Relaxed structures: SiGe

In SiGe, one Si atom in 16 (next to 1 Ge and 3 Si) was replaced by Ga or Bi. All runs used one cell of 32 atoms, in which the atoms and the lattice relaxed.

SiGe (P21/m), relaxed in r2SCAN (VASP):
{"group": "P2_1/m", "cell": {"a": 5.548, "b": 3.923, "c": 7.843, "beta": 90.03}, "sites": [["Ge", "2e", 0.1301, 0.75, 0.4981], ["Ge", "2e", 0.3805, 0.75, 0.7563], ["Si", "2e", 0.1202, 0.75, 0.0018], ["Si", "2e", 0.3699, 0.75, 0.2443]]}

Ga substituting for Si (next to 1 Ge and 3 Si) in SiGe (P21/m), 1 in 16, relaxed in r2SCAN (VASP):
32
Lattice="5.5497 0 -7.8502 5.5504 -7.8664 0.0005 -5.5504 -7.8664 -0.0005" pbc="T T T"
Si 4.874 -14.779 -7.834
Si 4.874 -10.786 -7.834
Si 4.881 -6.871 -7.835
Si 4.881 -2.962 -7.835
Si 3.49 -10.802 -5.938
Ge 7.656 -8.86 -5.931
Ge 2.106 -8.84 -5.932
Si 3.498 -6.873 -5.921
Si 9.041 -6.898 -5.938
Ge 2.119 -4.916 -5.93
Ge 7.671 -4.916 -5.949
Si 3.498 -2.96 -5.921
Ge 0.737 -12.783 -3.918
Ge 4.837 -10.816 -3.948
Ge 0.721 -8.849 -3.909
Ge 6.272 -8.85 -3.909
Ge -0.713 -6.883 -3.949
Ge 4.835 -6.884 -3.931
Ge 0.739 -4.916 -3.907
Ge 4.835 -2.949 -3.931
Si 2.072 -12.783 -1.935
Ge -2.117 -10.803 -1.908
Ge 3.443 -10.821 -1.926
Si 2.047 -8.858 -1.918
Si -3.503 -8.842 -1.918
Ge -2.107 -6.879 -1.926
Ge 3.433 -6.896 -1.908
Si 2.061 -4.916 -1.906
Ga 0.646 -12.783 -0.021
Si 0.652 -8.837 -0.012
Si 0.664 -4.916 -0.014
Si 0.652 -0.996 -0.012

Ga substituting for Si (next to 1 Ge and 3 Si) in SiGe (P21/m), 1 in 16, relaxed in PBEsol (GPAW):
32
Lattice="5.5596 0 -7.8636 5.5622 -7.8823 0.0018 -5.5622 -7.8823 -0.0018" pbc="T T T"
Si 4.88 -10.798 -7.847
Si 4.892 -6.883 -7.848
Si 10.442 -6.938 -7.845
Si 4.892 -2.97 -7.848
Si 3.497 -10.822 -5.95
Ge 7.686 -4.926 -5.962
Ge 2.108 -8.856 -5.943
Ge 7.67 -8.879 -5.941
Si 3.508 -6.888 -5.933
Si 9.059 -6.914 -5.949
Ge 2.125 -4.926 -5.94
Si 3.508 -2.965 -5.933
Ge 4.847 -10.839 -3.955
Ge -0.715 -6.896 -3.956
Ge 0.74 -12.809 -3.929
Ge 0.722 -8.868 -3.917
Ge 6.284 -8.868 -3.915
Ge 4.844 -6.897 -3.936
Ge 0.743 -4.926 -3.913
Ge 4.844 -2.956 -3.936
Si 2.079 -12.809 -1.943
Ge -2.124 -10.823 -1.911
Ge 3.453 -10.842 -1.928
Si -3.514 -8.858 -1.92
Si 2.048 -8.877 -1.918
Ge -2.11 -6.893 -1.93
Ge 3.438 -6.912 -1.909
Si 2.063 -4.926 -1.904
Ga 0.645 -12.809 -0.017
Si 0.652 -8.85 -0.012
Si 0.662 -4.926 -0.015
Si 0.652 -1.003 -0.012

Bi substituting for Si (next to 1 Ge and 3 Si) in SiGe (P21/m), 1 in 16, relaxed in r2SCAN (VASP):
32
Lattice="5.5847 0 -7.8942 5.5851 -7.9259 0.0002 -5.5851 -7.9259 -0.0002" pbc="T T T"
Bi 6.24 -12.88 -7.89
Si 4.761 -10.661 -7.884
Si 10.346 -7.172 -7.884
Si 4.921 -6.908 -7.881
Si 4.921 -2.999 -7.881
Ge 2.106 -8.905 -5.957
Ge 7.691 -8.928 -5.957
Si 3.558 -6.972 -5.954
Ge 7.717 -4.954 -5.999
Si 3.558 -2.935 -5.954
Si 3.481 -10.873 -5.941
Si 9.066 -6.96 -5.94
Ge 2.299 -4.954 -5.742
Ge 4.875 -10.883 -3.976
Ge -0.71 -6.95 -3.977
Ge 4.879 -6.951 -3.955
Ge 6.306 -4.954 -3.985
Ge 4.879 -2.956 -3.955
Ge 0.727 -8.915 -3.929
Ge 6.312 -8.918 -3.928
Ge 0.712 -4.954 -3.877
Si 2.217 -12.88 -2.129
Ge 3.419 -6.955 -1.96
Ge 3.419 -2.953 -1.96
Ge 3.494 -10.866 -1.941
Si 2.049 -8.926 -1.938
Ge -2.091 -6.967 -1.942
Si 2.063 -4.954 -1.899
Si 2.049 -0.982 -1.938
Si 0.677 -8.856 -0.017
Si 0.666 -4.954 -0.013
Si 0.677 -1.051 -0.017

Bi substituting for Si (next to 1 Ge and 3 Si) in SiGe (P21/m), 1 in 16, relaxed in PBEsol (GPAW):
32
Lattice="5.5916 0 -7.9035 5.5896 -7.9371 -0.0014 -5.5896 -7.9371 0.0014" pbc="T T T"
Bi 6.247 -12.898 -7.9
Si 4.771 -10.678 -7.891
Si 10.361 -7.181 -7.892
Si 4.931 -6.918 -7.89
Si 4.931 -3.003 -7.89
Ge 2.11 -8.919 -5.965
Ge 7.7 -8.939 -5.966
Si 3.563 -6.985 -5.968
Ge 7.725 -4.961 -6.008
Si 3.563 -2.936 -5.968
Si 3.487 -10.891 -5.948
Si 9.076 -6.967 -5.949
Ge 2.3 -4.961 -5.751
Ge 4.879 -10.898 -3.979
Ge -0.711 -6.96 -3.977
Ge 4.882 -6.96 -3.96
Ge 6.31 -4.961 -3.994
Ge 4.882 -2.962 -3.96
Ge 0.73 -8.929 -3.935
Ge 6.319 -8.93 -3.936
Ge 0.711 -4.961 -3.881
Si 2.218 -12.898 -2.128
Ge 3.421 -6.962 -1.964
Ge 3.421 -2.959 -1.964
Ge 3.498 -10.878 -1.941
Si 2.05 -8.938 -1.936
Ge -2.092 -6.981 -1.94
Si 2.064 -4.961 -1.898
Si 2.05 -0.984 -1.936
Si 0.679 -8.867 -0.018
Si 0.664 -4.961 -0.015
Si 0.679 -1.054 -0.018
